Relaxed structures: Co2AlSi2

In Co2AlSi2, one Co atom in 12 was replaced by Mg, Mo or Ag. All runs used one cell of 30 atoms, in which the atoms and the lattice relaxed.

Mg substituting for Co in Co2AlSi2 (P-3m1), 1 in 12, relaxed in r2SCAN:
{"group": "P31m", "cell": {"a": 6.841, "c": 9.227}, "sites": [["Al", "3c", 0, 0.6534, 0.0253], ["Al", "3c", 0, 0.667, 0.496], ["Co", "1a", 0, 0, 0.416], ["Co", "2b", "1/3", "2/3", 0.417], ["Co", "2b", "1/3", "2/3", 0.9194], ["Co", "3c", 0, 0.3233, 0.076], ["Co", "3c", 0, 0.336, 0.5802], ["Mg", "1a", 0, 0, 0.9129], ["Si", "1a", 0, 0, 0.1805], ["Si", "1a", 0, 0, 0.6535], ["Si", "2b", "1/3", "2/3", 0.1759], ["Si", "2b", "1/3", "2/3", 0.6688], ["Si", "3c", 0, 0.334, 0.3254], ["Si", "3c", 0, 0.3765, 0.822]]}

Mg substituting for Co in Co2AlSi2 (P-3m1), 1 in 12, relaxed in PBEsol:
{"group": "P31m", "cell": {"a": 6.843, "c": 9.222}, "sites": [["Al", "3c", 0, 0.6538, 0.0253], ["Al", "3c", 0, 0.6669, 0.496], ["Co", "1a", 0, 0, 0.4163], ["Co", "2b", "1/3", "2/3", 0.4171], ["Co", "2b", "1/3", "2/3", 0.9196], ["Co", "3c", 0, 0.3233, 0.0761], ["Co", "3c", 0, 0.3358, 0.5799], ["Mg", "1a", 0, 0, 0.9127], ["Si", "1a", 0, 0, 0.1805], ["Si", "1a", 0, 0, 0.6538], ["Si", "2b", "1/3", "2/3", 0.1757], ["Si", "2b", "1/3", "2/3", 0.6686], ["Si", "3c", 0, 0.3339, 0.3255], ["Si", "3c", 0, 0.3756, 0.8221]]}

Mg substituting for Co in Co2AlSi2 (P-3m1), 1 in 12, relaxed in HSE06:
{"group": "P31m", "cell": {"a": 6.819, "c": 9.163}, "sites": [["Al", "3c", 0, 0.6534, 0.0255], ["Al", "3c", 0, 0.6668, 0.4961], ["Co", "1a", 0, 0, 0.4174], ["Co", "2b", "1/3", "2/3", 0.4173], ["Co", "2b", "1/3", "2/3", 0.9204], ["Co", "3c", 0, 0.3229, 0.075], ["Co", "3c", 0, 0.3363, 0.5794], ["Mg", "1a", 0, 0, 0.9139], ["Si", "1a", 0, 0, 0.1817], ["Si", "1a", 0, 0, 0.6542], ["Si", "2b", "1/3", "2/3", 0.1763], ["Si", "2b", "1/3", "2/3", 0.6685], ["Si", "3c", 0, 0.3341, 0.3251], ["Si", "3c", 0, 0.3761, 0.8216]]}

Mo substituting for Co in Co2AlSi2 (P-3m1), 1 in 12, relaxed in r2SCAN:
{"group": "P31m", "cell": {"a": 6.804, "c": 9.283}, "sites": [["Al", "3c", 0, 0.6552, 0.0152], ["Al", "3c", 0, 0.668, 0.4962], ["Co", "1a", 0, 0, 0.4174], ["Co", "2b", "1/3", "2/3", 0.4178], ["Co", "2b", "1/3", "2/3", 0.9188], ["Co", "3c", 0, 0.3295, 0.0843], ["Co", "3c", 0, 0.3392, 0.5776], ["Mo", "1a", 0, 0, 0.9112], ["Si", "1a", 0, 0, 0.1786], ["Si", "1a", 0, 0, 0.6571], ["Si", "2b", "1/3", "2/3", 0.1757], ["Si", "2b", "1/3", "2/3", 0.6712], ["Si", "3c", 0, 0.3368, 0.3263], ["Si", "3c", 0, 0.3536, 0.8234]]}

Mo substituting for Co in Co2AlSi2 (P-3m1), 1 in 12, relaxed in PBEsol:
{"group": "P31m", "cell": {"a": 6.803, "c": 9.276}, "sites": [["Al", "3c", 0, 0.6551, 0.0138], ["Al", "3c", 0, 0.6681, 0.4965], ["Co", "1a", 0, 0, 0.4183], ["Co", "2b", "1/3", "2/3", 0.4178], ["Co", "2b", "1/3", "2/3", 0.919], ["Co", "3c", 0, 0.3293, 0.0842], ["Co", "3c", 0, 0.3395, 0.5773], ["Mo", "1a", 0, 0, 0.9128], ["Si", "1a", 0, 0, 0.1792], ["Si", "1a", 0, 0, 0.6587], ["Si", "2b", "1/3", "2/3", 0.1754], ["Si", "2b", "1/3", "2/3", 0.6713], ["Si", "3c", 0, 0.3368, 0.3264], ["Si", "3c", 0, 0.3509, 0.8232]]}

Mo substituting for Co in Co2AlSi2 (P-3m1), 1 in 12, relaxed in HSE06:
{"group": "P31m", "cell": {"a": 6.778, "c": 9.229}, "sites": [["Al", "3c", 0, 0.6548, 0.0163], ["Al", "3c", 0, 0.6678, 0.4961], ["Co", "1a", 0, 0, 0.4181], ["Co", "2b", "1/3", "2/3", 0.418], ["Co", "2b", "1/3", "2/3", 0.9195], ["Co", "3c", 0, 0.3288, 0.084], ["Co", "3c", 0, 0.3396, 0.577], ["Mo", "1a", 0, 0, 0.91], ["Si", "1a", 0, 0, 0.1785], ["Si", "1a", 0, 0, 0.6564], ["Si", "2b", "1/3", "2/3", 0.1761], ["Si", "2b", "1/3", "2/3", 0.671], ["Si", "3c", 0, 0.337, 0.3261], ["Si", "3c", 0, 0.3547, 0.8232]]}

Ag substituting for Co in Co2AlSi2 (P-3m1), 1 in 12, relaxed in r2SCAN:
{"group": "P31m", "cell": {"a": 6.816, "c": 9.244}, "sites": [["Ag", "1a", 0, 0, 0.909], ["Al", "3c", 0, 0.6583, 0.0178], ["Al", "3c", 0, 0.6669, 0.4971], ["Co", "1a", 0, 0, 0.4168], ["Co", "2b", "1/3", "2/3", 0.4177], ["Co", "2b", "1/3", "2/3", 0.9195], ["Co", "3c", 0, 0.3293, 0.0801], ["Co", "3c", 0, 0.3354, 0.5803], ["Si", "1a", 0, 0, 0.1809], ["Si", "1a", 0, 0, 0.6554], ["Si", "2b", "1/3", "2/3", 0.1756], ["Si", "2b", "1/3", "2/3", 0.6698], ["Si", "3c", 0, 0.3346, 0.3263], ["Si", "3c", 0, 0.3694, 0.8226]]}

Ag substituting for Co in Co2AlSi2 (P-3m1), 1 in 12, relaxed in PBEsol:
{"group": "P31m", "cell": {"a": 6.818, "c": 9.235}, "sites": [["Ag", "1a", 0, 0, 0.9098], ["Al", "3c", 0, 0.6584, 0.0175], ["Al", "3c", 0, 0.6668, 0.4972], ["Co", "1a", 0, 0, 0.4173], ["Co", "2b", "1/3", "2/3", 0.4178], ["Co", "2b", "1/3", "2/3", 0.9196], ["Co", "3c", 0, 0.3291, 0.0799], ["Co", "3c", 0, 0.3352, 0.58], ["Si", "1a", 0, 0, 0.181], ["Si", "1a", 0, 0, 0.6563], ["Si", "2b", "1/3", "2/3", 0.1754], ["Si", "2b", "1/3", "2/3", 0.6697], ["Si", "3c", 0, 0.3345, 0.3263], ["Si", "3c", 0, 0.3681, 0.8226]]}

Ag substituting for Co in Co2AlSi2 (P-3m1), 1 in 12, relaxed in HSE06:
{"group": "P31m", "cell": {"a": 6.794, "c": 9.187}, "sites": [["Ag", "1a", 0, 0, 0.91], ["Al", "3c", 0, 0.6577, 0.0183], ["Al", "3c", 0, 0.6667, 0.497], ["Co", "1a", 0, 0, 0.4178], ["Co", "2b", "1/3", "2/3", 0.4179], ["Co", "2b", "1/3", "2/3", 0.9202], ["Co", "3c", 0, 0.3289, 0.0794], ["Co", "3c", 0, 0.3354, 0.5796], ["Si", "1a", 0, 0, 0.1819], ["Si", "1a", 0, 0, 0.6554], ["Si", "2b", "1/3", "2/3", 0.176], ["Si", "2b", "1/3", "2/3", 0.6694], ["Si", "3c", 0, 0.3345, 0.3261], ["Si", "3c", 0, 0.3695, 0.8222]]}
